Relaxed structures: C18H12N6NiS4

Hydrostatic pressure was applied to C18H12N6NiS4. The atoms and the lattice relaxed at each pressure.

C18H12N6NiS4 (P-1), relaxed in r2SCAN+D3(BJ) (our DFT code):
{"group": "P-1", "cell": {"a": 7.329, "b": 8.843, "c": 9.294, "alpha": 115.17, "beta": 94.77, "gamma": 108.28}, "sites": [["C", "2i", 0.1422, 0.979, 0.7725], ["C", "2i", 0.1965, 0.2827, 0.9534], ["C", "2i", 0.2138, 0.9573, 0.9012], ["C", "2i", 0.2609, 0.6909, 0.3368], ["C", "2i", 0.2698, 0.2671, 0.0855], ["C", "2i", 0.2783, 0.1027, 0.059], ["C", "2i", 0.3166, 0.7545, 0.2255], ["C", "2i", 0.3977, 0.7076, 0.4592], ["C", "2i", 0.3983, 0.1945, 0.5112], ["H", "2i", 0.0821, 0.1516, 0.7046], ["H", "2i", 0.0885, 0.8736, 0.6457], ["H", "2i", 0.1839, 0.4043, 0.9611], ["H", "2i", 0.2198, 0.8288, 0.8781], ["H", "2i", 0.3193, 0.3816, 0.2075], ["H", "2i", 0.3365, 0.0872, 0.1604], ["N", "2i", 0.1352, 0.1391, 0.8024], ["N", "2i", 0.2307, 0.1096, 0.485], ["N", "2i", 0.3559, 0.7992, 0.1275], ["Ni", "1g", 0, 0.5, 0.5], ["S", "2i", 0.0098, 0.5769, 0.3087], ["S", "2i", 0.3195, 0.6071, 0.5792]]}

C18H12N6NiS4 (P-1), relaxed in rVV10 (our DFT code):
{"group": "P-1", "cell": {"a": 7.362, "b": 8.873, "c": 9.303, "alpha": 115.33, "beta": 94.68, "gamma": 108.19}, "sites": [["C", "2i", 0.1401, 0.9774, 0.7723], ["C", "2i", 0.1985, 0.284, 0.9538], ["C", "2i", 0.2133, 0.9567, 0.9018], ["C", "2i", 0.2624, 0.691, 0.3348], ["C", "2i", 0.2727, 0.2687, 0.0866], ["C", "2i", 0.2803, 0.1036, 0.0602], ["C", "2i", 0.318, 0.7547, 0.2232], ["C", "2i", 0.3967, 0.1947, 0.5121], ["C", "2i", 0.3993, 0.7074, 0.4577], ["H", "2i", 0.0805, 0.1507, 0.7031], ["H", "2i", 0.0842, 0.8704, 0.6451], ["H", "2i", 0.1868, 0.4063, 0.9615], ["H", "2i", 0.2187, 0.8275, 0.8789], ["H", "2i", 0.3244, 0.3844, 0.2091], ["H", "2i", 0.3398, 0.0886, 0.162], ["N", "2i", 0.1345, 0.1387, 0.802], ["N", "2i", 0.2285, 0.1094, 0.4852], ["N", "2i", 0.3572, 0.7998, 0.1245], ["Ni", "1g", 0, 0.5, 0.5], ["S", "2i", 0.0099, 0.5767, 0.306], ["S", "2i", 0.3217, 0.606, 0.5786]]}

C18H12N6NiS4 (P-1), relaxed in r2SCAN+rVV10 (our DFT code):
{"group": "P-1", "cell": {"a": 7.308, "b": 8.834, "c": 9.285, "alpha": 115.34, "beta": 94.61, "gamma": 108.21}, "sites": [["C", "2i", 0.1427, 0.9788, 0.7722], ["C", "2i", 0.1948, 0.2827, 0.9541], ["C", "2i", 0.2144, 0.9571, 0.901], ["C", "2i", 0.2611, 0.6913, 0.3371], ["C", "2i", 0.2682, 0.267, 0.0863], ["C", "2i", 0.2779, 0.1026, 0.0593], ["C", "2i", 0.3172, 0.7551, 0.2259], ["C", "2i", 0.3976, 0.1941, 0.511], ["C", "2i", 0.398, 0.7077, 0.4594], ["H", "2i", 0.0814, 0.1514, 0.7046], ["H", "2i", 0.0897, 0.8733, 0.6449], ["H", "2i", 0.1812, 0.4044, 0.9622], ["H", "2i", 0.2213, 0.8284, 0.8775], ["H", "2i", 0.3168, 0.3817, 0.2088], ["H", "2i", 0.3361, 0.087, 0.1608], ["N", "2i", 0.1346, 0.139, 0.8027], ["N", "2i", 0.2298, 0.1086, 0.4846], ["N", "2i", 0.3566, 0.7999, 0.1277], ["Ni", "1g", 0, 0.5, 0.5], ["S", "2i", 0.0096, 0.5768, 0.3089], ["S", "2i", 0.3194, 0.6059, 0.5786]]}

C18H12N6NiS4 (P-1), relaxed in LDA (SIESTA):
{"group": "P-1", "cell": {"a": 7.107, "b": 8.718, "c": 9.136, "alpha": 117.22, "beta": 94.32, "gamma": 107.39}, "sites": [["C", "2i", 0.1428, 0.9625, 0.7669], ["C", "2i", 0.1933, 0.2797, 0.9514], ["C", "2i", 0.2141, 0.9461, 0.904], ["C", "2i", 0.2603, 0.6943, 0.3384], ["C", "2i", 0.2645, 0.2705, 0.0933], ["C", "2i", 0.2764, 0.1022, 0.0687], ["C", "2i", 0.3186, 0.7608, 0.2262], ["C", "2i", 0.3845, 0.2003, 0.5154], ["C", "2i", 0.4045, 0.7039, 0.4593], ["H", "2i", 0.0877, 0.8446, 0.6309], ["H", "2i", 0.0902, 0.1329, 0.6846], ["H", "2i", 0.1814, 0.4077, 0.9568], ["H", "2i", 0.2225, 0.8113, 0.8825], ["H", "2i", 0.3122, 0.3959, 0.2237], ["H", "2i", 0.3368, 0.0897, 0.1782], ["N", "2i", 0.1353, 0.1265, 0.7948], ["N", "2i", 0.2097, 0.1148, 0.4962], ["N", "2i", 0.3612, 0.8079, 0.1254], ["Ni", "1g", 0, 0.5, 0.5], ["S", "2i", 0.0036, 0.5792, 0.3107], ["S", "2i", 0.3236, 0.5901, 0.5704]]}

C18H12N6NiS4 (P-1), at 1 GPa, relaxed in r2SCAN+D3(BJ) (our DFT code):
{"group": "P-1", "cell": {"a": 7.165, "b": 8.726, "c": 9.095, "alpha": 115.92, "beta": 94.49, "gamma": 107.19}, "sites": [["C", "2i", 0.1474, 0.9786, 0.7723], ["C", "2i", 0.1913, 0.2836, 0.962], ["C", "2i", 0.2169, 0.954, 0.9026], ["C", "2i", 0.2622, 0.6912, 0.3346], ["C", "2i", 0.2622, 0.2649, 0.096], ["C", "2i", 0.275, 0.0985, 0.0657], ["C", "2i", 0.3201, 0.7514, 0.2193], ["C", "2i", 0.3936, 0.1925, 0.5095], ["C", "2i", 0.4006, 0.7081, 0.4599], ["H", "2i", 0.0845, 0.1553, 0.7066], ["H", "2i", 0.0981, 0.8741, 0.6414], ["H", "2i", 0.1758, 0.4068, 0.972], ["H", "2i", 0.2266, 0.824, 0.8769], ["H", "2i", 0.3066, 0.3784, 0.2223], ["H", "2i", 0.331, 0.0803, 0.1683], ["N", "2i", 0.1361, 0.1407, 0.806], ["N", "2i", 0.225, 0.1049, 0.482], ["N", "2i", 0.3619, 0.7912, 0.1167], ["Ni", "1g", 0, 0.5, 0.5], ["S", "2i", 0.0084, 0.5771, 0.3052], ["S", "2i", 0.3226, 0.6048, 0.5801]]}

C18H12N6NiS4 (P-1), at 1 GPa, relaxed in rVV10 (our DFT code):
{"group": "P-1", "cell": {"a": 7.209, "b": 8.727, "c": 9.153, "alpha": 116.16, "beta": 94.12, "gamma": 107.26}, "sites": [["C", "2i", 0.1361, 0.9734, 0.7738], ["C", "2i", 0.2043, 0.289, 0.958], ["C", "2i", 0.2095, 0.9524, 0.905], ["C", "2i", 0.2642, 0.6932, 0.3343], ["C", "2i", 0.2791, 0.2734, 0.0924], ["C", "2i", 0.2815, 0.1036, 0.0656], ["C", "2i", 0.3223, 0.755, 0.22], ["C", "2i", 0.3924, 0.1908, 0.5098], ["C", "2i", 0.402, 0.71, 0.4593], ["H", "2i", 0.0762, 0.8633, 0.6448], ["H", "2i", 0.0801, 0.1508, 0.7036], ["H", "2i", 0.1966, 0.4147, 0.9656], ["H", "2i", 0.2116, 0.8197, 0.8818], ["H", "2i", 0.3358, 0.3924, 0.2167], ["H", "2i", 0.3413, 0.0884, 0.1687], ["N", "2i", 0.1348, 0.1392, 0.8041], ["N", "2i", 0.2229, 0.1038, 0.482], ["N", "2i", 0.3643, 0.7966, 0.118], ["Ni", "1g", 0, 0.5, 0.5], ["S", "2i", 0.0096, 0.5763, 0.3031], ["S", "2i", 0.3239, 0.6052, 0.5797]]}

C18H12N6NiS4 (P-1), at 1 GPa, relaxed in r2SCAN+rVV10 (our DFT code):
{"group": "P-1", "cell": {"a": 7.156, "b": 8.709, "c": 9.088, "alpha": 115.99, "beta": 94.45, "gamma": 107.18}, "sites": [["C", "2i", 0.1483, 0.9783, 0.7721], ["C", "2i", 0.1911, 0.2838, 0.9626], ["C", "2i", 0.2172, 0.9534, 0.9027], ["C", "2i", 0.2615, 0.2649, 0.0968], ["C", "2i", 0.2624, 0.6918, 0.3352], ["C", "2i", 0.2745, 0.098, 0.0661], ["C", "2i", 0.3209, 0.7519, 0.2198], ["C", "2i", 0.3931, 0.1922, 0.509], ["C", "2i", 0.4008, 0.7083, 0.4605], ["H", "2i", 0.0852, 0.1556, 0.7066], ["H", "2i", 0.0995, 0.8737, 0.6408], ["H", "2i", 0.1753, 0.4075, 0.9727], ["H", "2i", 0.2271, 0.823, 0.8767], ["H", "2i", 0.3053, 0.3786, 0.2235], ["H", "2i", 0.3301, 0.0795, 0.169], ["N", "2i", 0.1367, 0.1409, 0.8061], ["N", "2i", 0.2241, 0.1044, 0.4815], ["N", "2i", 0.3632, 0.7914, 0.1169], ["Ni", "1g", 0, 0.5, 0.5], ["S", "2i", 0.0083, 0.5772, 0.3055], ["S", "2i", 0.3223, 0.6038, 0.5801]]}

C18H12N6NiS4 (P-1), at 1 GPa, relaxed in LDA (SIESTA):
{"group": "P-1", "cell": {"a": 7.006, "b": 8.571, "c": 8.963, "alpha": 117.33, "beta": 94.96, "gamma": 106.4}, "sites": [["C", "2i", 0.1526, 0.966, 0.7661], ["C", "2i", 0.1911, 0.283, 0.9615], ["C", "2i", 0.2185, 0.9425, 0.9037], ["C", "2i", 0.2563, 0.2666, 0.104], ["C", "2i", 0.2605, 0.6944, 0.3372], ["C", "2i", 0.2714, 0.0948, 0.0741], ["C", "2i", 0.3218, 0.7538, 0.219], ["C", "2i", 0.3818, 0.1982, 0.511], ["C", "2i", 0.406, 0.7056, 0.4631], ["H", "2i", 0.0987, 0.1443, 0.6888], ["H", "2i", 0.1037, 0.8514, 0.6257], ["H", "2i", 0.1776, 0.4143, 0.9705], ["H", "2i", 0.2306, 0.8055, 0.8783], ["H", "2i", 0.2963, 0.3886, 0.2392], ["H", "2i", 0.3258, 0.0761, 0.184], ["N", "2i", 0.1412, 0.133, 0.7993], ["N", "2i", 0.2067, 0.111, 0.4922], ["N", "2i", 0.3685, 0.7917, 0.1116], ["Ni", "1g", 0, 0.5, 0.5], ["S", "2i", 0.0018, 0.5792, 0.3066], ["S", "2i", 0.326, 0.5902, 0.5754]]}

C18H12N6NiS4 (P-1), at 2 GPa, relaxed in r2SCAN+D3(BJ) (our DFT code):
{"group": "P-1", "cell": {"a": 7.054, "b": 8.603, "c": 8.993, "alpha": 116.47, "beta": 94.04, "gamma": 106.59}, "sites": [["C", "2i", 0.1406, 0.9739, 0.7736], ["C", "2i", 0.1976, 0.2881, 0.9635], ["C", "2i", 0.2117, 0.95, 0.9053], ["C", "2i", 0.2639, 0.6935, 0.3346], ["C", "2i", 0.2703, 0.2704, 0.0989], ["C", "2i", 0.2768, 0.0996, 0.0693], ["C", "2i", 0.3243, 0.7529, 0.2179], ["C", "2i", 0.3898, 0.1895, 0.5078], ["C", "2i", 0.4029, 0.7105, 0.4614], ["H", "2i", 0.0817, 0.1536, 0.706], ["H", "2i", 0.0857, 0.8656, 0.6418], ["H", "2i", 0.1868, 0.4145, 0.9726], ["H", "2i", 0.2169, 0.8167, 0.8801], ["H", "2i", 0.3216, 0.388, 0.2259], ["H", "2i", 0.3344, 0.0822, 0.173], ["N", "2i", 0.1349, 0.1402, 0.8067], ["N", "2i", 0.2201, 0.101, 0.48], ["N", "2i", 0.3684, 0.7905, 0.113], ["Ni", "1g", 0, 0.5, 0.5], ["S", "2i", 0.0084, 0.577, 0.3036], ["S", "2i", 0.3238, 0.6037, 0.5807]]}

C18H12N6NiS4 (P-1), at 2 GPa, relaxed in rVV10 (our DFT code):
{"group": "P-1", "cell": {"a": 7.103, "b": 8.624, "c": 9.02, "alpha": 116.45, "beta": 94.03, "gamma": 106.5}, "sites": [["C", "2i", 0.141, 0.973, 0.7734], ["C", "2i", 0.2003, 0.2894, 0.9634], ["C", "2i", 0.2121, 0.9492, 0.9058], ["C", "2i", 0.265, 0.6944, 0.3333], ["C", "2i", 0.2726, 0.2712, 0.0991], ["C", "2i", 0.278, 0.0996, 0.07], ["C", "2i", 0.3248, 0.7531, 0.2157], ["C", "2i", 0.3898, 0.1889, 0.5085], ["C", "2i", 0.4036, 0.7111, 0.4605], ["H", "2i", 0.0831, 0.1538, 0.7045], ["H", "2i", 0.0852, 0.8638, 0.6415], ["H", "2i", 0.1903, 0.4166, 0.9724], ["H", "2i", 0.2171, 0.8154, 0.8808], ["H", "2i", 0.3247, 0.3893, 0.2263], ["H", "2i", 0.3357, 0.082, 0.174], ["N", "2i", 0.1363, 0.1404, 0.806], ["N", "2i", 0.2197, 0.1004, 0.4804], ["N", "2i", 0.3692, 0.7904, 0.1101], ["Ni", "1g", 0, 0.5, 0.5], ["S", "2i", 0.0085, 0.5773, 0.3009], ["S", "2i", 0.3257, 0.6036, 0.581]]}

C18H12N6NiS4 (P-1), at 2 GPa, relaxed in LDA (SIESTA):
{"group": "P-1", "cell": {"a": 6.914, "b": 8.444, "c": 8.853, "alpha": 117.7, "beta": 93.96, "gamma": 105.79}, "sites": [["C", "2i", 0.137, 0.9609, 0.7686], ["C", "2i", 0.1942, 0.2879, 0.9647], ["C", "2i", 0.2105, 0.9384, 0.9057], ["C", "2i", 0.2634, 0.6971, 0.3366], ["C", "2i", 0.2676, 0.2726, 0.1068], ["C", "2i", 0.2766, 0.0961, 0.0763], ["C", "2i", 0.3277, 0.7549, 0.2159], ["C", "2i", 0.38, 0.1913, 0.5079], ["C", "2i", 0.4075, 0.7095, 0.4646], ["H", "2i", 0.0773, 0.8424, 0.628], ["H", "2i", 0.0797, 0.142, 0.692], ["H", "2i", 0.1849, 0.4226, 0.9737], ["H", "2i", 0.2181, 0.7975, 0.8795], ["H", "2i", 0.3199, 0.3992, 0.2423], ["H", "2i", 0.3382, 0.0782, 0.1856], ["N", "2i", 0.1312, 0.1325, 0.8024], ["N", "2i", 0.2046, 0.1005, 0.4862], ["N", "2i", 0.3758, 0.7894, 0.1048], ["Ni", "1g", 0, 0.5, 0.5], ["S", "2i", 0.004, 0.5796, 0.3046], ["S", "2i", 0.3262, 0.5911, 0.5768]]}

C18H12N6NiS4 (P-1), at 3 GPa, relaxed in r2SCAN+D3(BJ) (our DFT code):
{"group": "P-1", "cell": {"a": 6.969, "b": 8.512, "c": 8.901, "alpha": 116.81, "beta": 93.91, "gamma": 106.05}, "sites": [["C", "2i", 0.1413, 0.9719, 0.7736], ["C", "2i", 0.1978, 0.2896, 0.9666], ["C", "2i", 0.2114, 0.9471, 0.9065], ["C", "2i", 0.2647, 0.6949, 0.3344], ["C", "2i", 0.2696, 0.2709, 0.1031], ["C", "2i", 0.2759, 0.098, 0.0725], ["C", "2i", 0.3265, 0.7522, 0.2154], ["C", "2i", 0.3877, 0.1873, 0.5069], ["C", "2i", 0.4043, 0.7119, 0.4626], ["H", "2i", 0.0829, 0.1546, 0.7061], ["H", "2i", 0.0867, 0.863, 0.6401], ["H", "2i", 0.1875, 0.4178, 0.976], ["H", "2i", 0.2164, 0.8121, 0.8804], ["H", "2i", 0.3207, 0.3892, 0.2317], ["H", "2i", 0.3327, 0.0795, 0.1769], ["N", "2i", 0.1355, 0.1403, 0.8077], ["N", "2i", 0.2173, 0.0976, 0.4791], ["N", "2i", 0.3729, 0.787, 0.1082], ["Ni", "1g", 0, 0.5, 0.5], ["S", "2i", 0.0077, 0.5773, 0.3018], ["S", "2i", 0.3254, 0.6032, 0.5816]]}

C18H12N6NiS4 (P-1), at 3 GPa, relaxed in rVV10 (VASP):
{"group": "P-1", "cell": {"a": 6.998, "b": 8.534, "c": 8.911, "alpha": 116.89, "beta": 93.92, "gamma": 105.93}, "sites": [["C", "2i", 0.1402, 0.9701, 0.7728], ["C", "2i", 0.2006, 0.2905, 0.9666], ["C", "2i", 0.2105, 0.9454, 0.9067], ["C", "2i", 0.2651, 0.6952, 0.3328], ["C", "2i", 0.272, 0.2715, 0.104], ["C", "2i", 0.2766, 0.0974, 0.0736], ["C", "2i", 0.3278, 0.7517, 0.2131], ["C", "2i", 0.387, 0.1865, 0.5065], ["C", "2i", 0.405, 0.7127, 0.462], ["H", "2i", 0.0833, 0.1536, 0.7042], ["H", "2i", 0.084, 0.8598, 0.639], ["H", "2i", 0.192, 0.4195, 0.9759], ["H", "2i", 0.2148, 0.8098, 0.8811], ["H", "2i", 0.3246, 0.3907, 0.2331], ["H", "2i", 0.3335, 0.079, 0.1787], ["N", "2i", 0.1361, 0.1398, 0.8068], ["N", "2i", 0.2154, 0.0963, 0.4781], ["N", "2i", 0.375, 0.7853, 0.1044], ["Ni", "1g", 0, 0.5, 0.5], ["S", "2i", 0.0073, 0.5771, 0.2988], ["S", "2i", 0.3282, 0.604, 0.5824]]}

C18H12N6NiS4 (P-1), at 3 GPa, relaxed in r2SCAN+rVV10 (our DFT code):
{"group": "P-1", "cell": {"a": 6.959, "b": 8.505, "c": 8.893, "alpha": 116.83, "beta": 93.96, "gamma": 105.96}, "sites": [["C", "2i", 0.142, 0.9716, 0.7731], ["C", "2i", 0.1968, 0.289, 0.967], ["C", "2i", 0.2119, 0.9463, 0.906], ["C", "2i", 0.2644, 0.6947, 0.3346], ["C", "2i", 0.2684, 0.27, 0.1037], ["C", "2i", 0.2757, 0.0969, 0.0725], ["C", "2i", 0.3269, 0.7519, 0.2155], ["C", "2i", 0.3875, 0.1873, 0.5064], ["C", "2i", 0.4042, 0.7116, 0.4629], ["H", "2i", 0.0828, 0.1544, 0.7059], ["H", "2i", 0.0879, 0.8625, 0.6391], ["H", "2i", 0.1859, 0.4173, 0.9766], ["H", "2i", 0.2175, 0.8111, 0.8798], ["H", "2i", 0.3187, 0.3883, 0.2327], ["H", "2i", 0.3324, 0.0783, 0.1773], ["N", "2i", 0.1354, 0.1401, 0.8077], ["N", "2i", 0.2171, 0.0969, 0.4787], ["N", "2i", 0.3739, 0.7863, 0.1082], ["Ni", "1g", 0, 0.5, 0.5], ["S", "2i", 0.0071, 0.5772, 0.3019], ["S", "2i", 0.3255, 0.6028, 0.582]]}

C18H12N6NiS4 (P-1), at 3 GPa, relaxed in LDA (SIESTA):
{"group": "P-1", "cell": {"a": 6.847, "b": 8.334, "c": 8.775, "alpha": 117.72, "beta": 94.34, "gamma": 105.16}, "sites": [["C", "2i", 0.1381, 0.9585, 0.7697], ["C", "2i", 0.1925, 0.2886, 0.9669], ["C", "2i", 0.211, 0.9354, 0.9085], ["C", "2i", 0.2642, 0.6991, 0.338], ["C", "2i", 0.2646, 0.2725, 0.1109], ["C", "2i", 0.2752, 0.0944, 0.0807], ["C", "2i", 0.3317, 0.7541, 0.2153], ["C", "2i", 0.378, 0.1911, 0.506], ["C", "2i", 0.4087, 0.7113, 0.4681], ["H", "2i", 0.0791, 0.8388, 0.6278], ["H", "2i", 0.082, 0.1418, 0.6911], ["H", "2i", 0.1834, 0.4247, 0.9754], ["H", "2i", 0.2204, 0.7933, 0.8826], ["H", "2i", 0.3151, 0.4, 0.2476], ["H", "2i", 0.3366, 0.0761, 0.1913], ["N", "2i", 0.1312, 0.1318, 0.8032], ["N", "2i", 0.2026, 0.1006, 0.4873], ["N", "2i", 0.3849, 0.7845, 0.1024], ["Ni", "1g", 0, 0.5, 0.5], ["S", "2i", 0.0035, 0.5799, 0.3027], ["S", "2i", 0.3277, 0.5902, 0.5794]]}

C18H12N6NiS4 (P-1), at 4 GPa, relaxed in r2SCAN+D3(BJ) (our DFT code):
{"group": "P-1", "cell": {"a": 6.897, "b": 8.431, "c": 8.817, "alpha": 116.98, "beta": 94.01, "gamma": 105.57}, "sites": [["C", "2i", 0.1413, 0.9704, 0.773], ["C", "2i", 0.1971, 0.2904, 0.9689], ["C", "2i", 0.2113, 0.9444, 0.9068], ["C", "2i", 0.2646, 0.6952, 0.3337], ["C", "2i", 0.2685, 0.2706, 0.1065], ["C", "2i", 0.2754, 0.0959, 0.0748], ["C", "2i", 0.3287, 0.751, 0.2132], ["C", "2i", 0.3856, 0.1861, 0.5056], ["C", "2i", 0.4053, 0.7126, 0.4635], ["H", "2i", 0.0826, 0.1551, 0.7057], ["H", "2i", 0.0867, 0.8606, 0.6381], ["H", "2i", 0.1868, 0.4197, 0.9784], ["H", "2i", 0.2164, 0.8081, 0.8804], ["H", "2i", 0.3193, 0.3896, 0.2365], ["H", "2i", 0.3321, 0.0768, 0.1801], ["N", "2i", 0.1351, 0.1404, 0.8083], ["N", "2i", 0.2146, 0.0953, 0.478], ["N", "2i", 0.3772, 0.7829, 0.104], ["Ni", "1g", 0, 0.5, 0.5], ["S", "2i", 0.0063, 0.5775, 0.3005], ["S", "2i", 0.3272, 0.603, 0.5833]]}

C18H12N6NiS4 (P-1), at 4 GPa, relaxed in rVV10 (VASP):
{"group": "P-1", "cell": {"a": 6.93, "b": 8.457, "c": 8.836, "alpha": 117.09, "beta": 93.87, "gamma": 105.51}, "sites": [["C", "2i", 0.1398, 0.9682, 0.7728], ["C", "2i", 0.2, 0.2913, 0.9688], ["C", "2i", 0.2098, 0.9427, 0.9075], ["C", "2i", 0.2655, 0.6962, 0.3326], ["C", "2i", 0.2711, 0.2715, 0.1071], ["C", "2i", 0.2756, 0.0957, 0.076], ["C", "2i", 0.3299, 0.751, 0.2112], ["C", "2i", 0.3852, 0.1848, 0.5056], ["C", "2i", 0.406, 0.714, 0.4632], ["H", "2i", 0.0831, 0.1539, 0.7042], ["H", "2i", 0.0834, 0.8572, 0.6377], ["H", "2i", 0.1919, 0.4216, 0.9781], ["H", "2i", 0.2139, 0.8057, 0.8815], ["H", "2i", 0.3237, 0.3914, 0.2374], ["H", "2i", 0.3322, 0.0767, 0.1818], ["N", "2i", 0.1357, 0.1396, 0.8076], ["N", "2i", 0.2131, 0.0938, 0.4774], ["N", "2i", 0.3792, 0.7819, 0.1005], ["Ni", "1g", 0, 0.5, 0.5], ["S", "2i", 0.0065, 0.5774, 0.2976], ["S", "2i", 0.3293, 0.6038, 0.5837]]}

C18H12N6NiS4 (P-1), at 4 GPa, relaxed in r2SCAN+rVV10 (our DFT code):
{"group": "P-1", "cell": {"a": 6.889, "b": 8.424, "c": 8.816, "alpha": 117.0, "beta": 93.99, "gamma": 105.51}, "sites": [["C", "2i", 0.1419, 0.9698, 0.7727], ["C", "2i", 0.1959, 0.2898, 0.9693], ["C", "2i", 0.2115, 0.9434, 0.9065], ["C", "2i", 0.2648, 0.6954, 0.334], ["C", "2i", 0.2669, 0.2696, 0.1068], ["C", "2i", 0.2746, 0.0948, 0.0747], ["C", "2i", 0.3289, 0.7508, 0.2132], ["C", "2i", 0.3855, 0.186, 0.5055], ["C", "2i", 0.4054, 0.7126, 0.4639], ["H", "2i", 0.0827, 0.155, 0.7057], ["H", "2i", 0.0881, 0.8601, 0.6374], ["H", "2i", 0.1851, 0.4194, 0.979], ["H", "2i", 0.2172, 0.8069, 0.8798], ["H", "2i", 0.3167, 0.3885, 0.2373], ["H", "2i", 0.3311, 0.0754, 0.1802], ["N", "2i", 0.135, 0.14, 0.8083], ["N", "2i", 0.2146, 0.0946, 0.478], ["N", "2i", 0.3782, 0.7824, 0.1039], ["Ni", "1g", 0, 0.5, 0.5], ["S", "2i", 0.0063, 0.5776, 0.3005], ["S", "2i", 0.3268, 0.6026, 0.5833]]}

C18H12N6NiS4 (P-1), at 4 GPa, relaxed in LDA (SIESTA):
{"group": "P-1", "cell": {"a": 6.802, "b": 8.247, "c": 8.695, "alpha": 117.69, "beta": 94.66, "gamma": 104.75}, "sites": [["C", "2i", 0.1392, 0.9572, 0.7698], ["C", "2i", 0.1901, 0.2889, 0.9698], ["C", "2i", 0.2114, 0.9326, 0.9097], ["C", "2i", 0.261, 0.2713, 0.1149], ["C", "2i", 0.2644, 0.7002, 0.3381], ["C", "2i", 0.2732, 0.0917, 0.0838], ["C", "2i", 0.3349, 0.7525, 0.2134], ["C", "2i", 0.3768, 0.1904, 0.5048], ["C", "2i", 0.4092, 0.7129, 0.4706], ["H", "2i", 0.0817, 0.8374, 0.6263], ["H", "2i", 0.0828, 0.143, 0.691], ["H", "2i", 0.1805, 0.4263, 0.9782], ["H", "2i", 0.2223, 0.7895, 0.8834], ["H", "2i", 0.3094, 0.3987, 0.2532], ["H", "2i", 0.3338, 0.0724, 0.1954], ["N", "2i", 0.1309, 0.1319, 0.8043], ["N", "2i", 0.2013, 0.0998, 0.4875], ["N", "2i", 0.3928, 0.7797, 0.0992], ["Ni", "1g", 0, 0.5, 0.5], ["S", "2i", 0.0026, 0.5802, 0.301], ["S", "2i", 0.3285, 0.5907, 0.5825]]}
